BaSrZn4 (Imm2)

BaSrZn4 was modelled from BaSrAl4 (Imm2) by replacing Al by Zn.

Our DFT code relaxed the cell in r2SCAN, with our DFT code's soft PAW datasets, plane waves to 500 eV, Gaussian smearing of 0.1 eV. A copy was also relaxed with PBEsol (our DFT code).

Computing times, on virtual CPUs of a shared AMD EPYC server
Method | k-points | One run
r2SCAN (our DFT code) | 8×8×8 | 2 min on 1 CPU
PBEsol (our DFT code) | 8×8×8 | 77 s on 1 CPU
r2SCAN+D3(BJ)+SOC (our DFT code) | 8×8×8 | 2.3 min on 2 CPUs
TM (VASP) | 8×8×8 | not given
HSE06 (our DFT code) | 7×7×7 | 1.7 min on 6 CPUs
HISS (our DFT code) | 7×7×7 | 89 s on 6 CPUs
One run is the wall time to compute the 6-atom cell from scratch, at fixed geometry with those k-points, plus any analysis of its bands, orbitals and charges, which differs between methods.

The plasma energy is the unscreened one, from the bands' slopes on the Fermi surface, which was sampled on a fine grid of its own, and not on the k-mesh. It is not the plasmon's energy, which is shifted by transitions between bands. Among metals that have been measured, Drude fits to optical data mostly come within 10% of such values for simple and noble metals. They are up to about 40% lower for transition metals and their compounds, and lower still for strongly correlated ones. The mean over directions is a root mean square. The resistivity is only the part that phonons cause in a perfect, ordered crystal, by the Boltzmann equation with harmonic phonons and no thermal expansion. In tests, half of 74 compounds measured 1.1 to 2 times r2SCAN's value, or 1.2 to 2.1 times PBEsol's, in part from their defects. A quarter measured more, carbides often several times as much, and a few about a third less than was computed. The mean over directions is the inverse of the mean conductivity, and is near a polycrystal's value.

Method | Formation energy (eV/atom) | Volume per atom (Å³) | Resistivity from phonons at 300 K (mean over directions), in μΩ cm | Drude plasma energy (mean over directions), in eV
r2SCAN | −0.210 | 24.66 | 75.0 | 3.18
PBEsol | −0.186 | 23.60 | 63.8 | 3.33

It has no band gap in r2SCAN. It has none in HSE06 or HISS either.

At 0 K, r2SCAN finds no imaginary vibration in a supercell of 162 atoms.

The crystal is orthorhombic (Imm2). Its primitive cell in extended XYZ format, in Å:
6
Lattice="-2.4532 3.955 3.8123 2.4532 -3.955 3.8123 2.4532 3.955 -3.8123" pbc="T T T"
Zn 0 1.364 3.089
Zn 2.453 2.591 -0.724
Zn 2.453 -1.384 1.702
Zn 2.453 1.384 1.702
Sr 0 3.955 0.875
Ba 0 0 0